Crystal record: MgZnFe2F10 (C2)

MgZnFe2F10 was modelled from MgVF5 (C2/c) by replacing 50% of the Mg by Zn in an ordered pattern, then replacing V by Fe.

How was it computed?
VASP relaxed the cell in r2SCAN, with PBE PAW potentials (F, Mg, Fe, Zn), a 520 eV cutoff, Gaussian smearing of 0.02 eV. That geometry also served for the hybrid PBE0 (Quantum ESPRESSO). A copy was also relaxed with PBEsol (VASP).

Computing times, on virtual CPUs of a shared Intel Xeon server
Method | k-points | One run
r2SCAN (VASP) | 5×5×4 | not given
r2SCAN (GPAW) | 5×5×4 | 12 min on 8 CPUs
PBEsol (VASP) | 5×5×4 | not given
LAK (VASP) | 5×5×4 | not given
PBE0 (Quantum ESPRESSO) | 3×3×2 | not given
One run is the wall time to compute the 14-atom cell from scratch, at fixed geometry with those k-points, plus any analysis of its bands, orbitals and charges, which differs between methods.

Bulk MgZnFe2F10 was computed with parallel spins. At its relaxed geometry under PBEsol, one antiparallel start ends about 55 meV per magnetic atom lower, so the moment, gap and stability given are not the ground state's.

Where are the atoms?
The crystal is monoclinic (C2). Its primitive cell in extended XYZ format, in Å:
14
Lattice="4.2323 -3.0499 -0.0098 4.2323 3.0499 -0.0098 -3.3103 0 6.6611" pbc="T T T"
F 3.405 -2.32 1.656
F 1.75 2.34 4.986
F 1.644 -0.272 0.903
F 5.165 -0.272 2.408
F 2.984 1.212 2.974
F 3.825 1.212 0.337
F 2.221 -1.191 3.571
F 1.279 -1.191 6.401
F -0.029 0.28 4.257
F 3.528 0.28 5.715
Zn 1.75 0.155 4.986
Mg 3.405 -0.201 1.656
Fe 2.572 3.033 3.309
Fe 4.237 3.033 0.002

What does the calculation predict?
Band gap (eV): r2SCAN gives 2.04, PBE0 gives 5.24, PBEsol gives 0.89
Formation energy (eV/atom): r2SCAN gives −2.812, PBEsol gives −2.411
Spin moment per atom (μB): r2SCAN gives 0.71, PBE0 gives 0.71, PBEsol gives 0.71
Volume per atom (Å³): r2SCAN gives 12.27, PBEsol gives 12.40

In r2SCAN the valence edge is mainly F p and Fe d; the conduction edge is mainly Fe d.

What is known of its stability?
At 0 K, the machine-learned potential SevenNet-0 finds it unstable against strain.